Relaxed structures: LaSi2NbO8

Films of LaSi2NbO8 with (100) faces were cut to different thicknesses. Each has the bulk's composition, and bare surfaces. The in-plane lattice was held at the bulk's, and all atoms relaxed.

LaSi2NbO8 (I-4m2), relaxed in PBEsol (Quantum ESPRESSO):
{"group": "I-4m2", "cell": {"a": 6.884, "c": 5.981}, "sites": [["La", "2a", 0, 0, 0], ["Nb", "2c", 0, 0.5, 0.25], ["O", "8i", 0, 0.1977, 0.3412], ["O", "8i", 0, 0.3336, 0.9446], ["Si", "2b", 0, 0, 0.5], ["Si", "2d", 0, 0.5, 0.75]]}

The (100) surface of LaSi2NbO8 (I-4m2), 3.4 Å film, relaxed in PBEsol (Quantum ESPRESSO):
12
Lattice="6.8837 0 0 0 5.9808 0 0 0 15.7227" pbc="T T F"
O 3.442 5.043 6.562
O 0 5.68 6.666
Si 3.442 0.01 7.861
O 2.065 1.016 7.861
O 4.818 1.016 7.861
Nb 0 1.169 7.861
La 3.442 3.168 7.861
O 1.137 3.299 7.861
O 5.747 3.299 7.861
Si 0 4.453 7.861
O 0 5.68 9.057
O 3.442 5.043 9.16

The (100) surface of LaSi2NbO8 (I-4m2), 6.9 Å film, relaxed in PBEsol (Quantum ESPRESSO):
24
Lattice="6.8837 0 0 0 5.9808 0 0 0 19.1599" pbc="T T F"
O 0 5.903 6.584
O 3.442 5.006 6.836
O 1.133 3.256 7.385
O 5.751 3.256 7.385
Si 0 4.483 7.51
Nb 0 1.434 7.854
La 3.442 3.041 7.947
O 2.091 1.003 8.049
O 4.793 1.003 8.049
Si 3.442 0.037 8.051
O 0 5.421 8.874
O 3.442 5.035 9.445
O 0 2.044 9.715
O 3.442 2.43 10.286
Si 0 3.027 11.109
O 1.351 3.993 11.111
O 5.532 3.993 11.111
La 0 0.05 11.213
Nb 3.442 4.425 11.306
Si 3.442 1.493 11.65
O 2.309 0.265 11.775
O 4.575 0.265 11.775
O 0 2.015 12.324
O 3.442 2.912 12.576

The (100) surface of LaSi2NbO8 (I-4m2), 10.3 Å film, relaxed in PBEsol (Quantum ESPRESSO):
36
Lattice="6.8837 0 0 0 5.9808 0 0 0 22.5972" pbc="T T F"
O 0 5.926 6.687
O 3.442 5.124 6.786
O 1.124 3.272 7.49
O 5.76 3.272 7.49
Si 0 4.494 7.598
La 3.442 3.084 7.78
Nb 0 1.418 7.997
Si 3.442 0.066 8.08
O 2.077 1.029 8.115
O 4.807 1.029 8.115
O 0 5.413 8.962
O 3.442 4.986 9.367
O 0 1.981 9.929
O 3.442 2.642 10.129
O 2.271 0.351 11.299
O 4.613 0.351 11.299
Si 3.442 1.489 11.299
Si 0 2.935 11.299
O 1.347 3.866 11.299
O 5.537 3.866 11.299
Nb 3.442 4.439 11.299
La 0 5.875 11.299
O 3.442 2.642 12.469
O 0 1.981 12.668
O 3.442 4.986 13.23
O 0 5.413 13.635
Si 3.442 0.066 14.517
O 2.077 1.029 14.482
O 4.807 1.029 14.482
Nb 0 1.418 14.6
La 3.442 3.084 14.817
Si 0 4.494 15
O 1.124 3.272 15.107
O 5.76 3.272 15.107
O 3.442 5.124 15.811
O 0 5.926 15.911
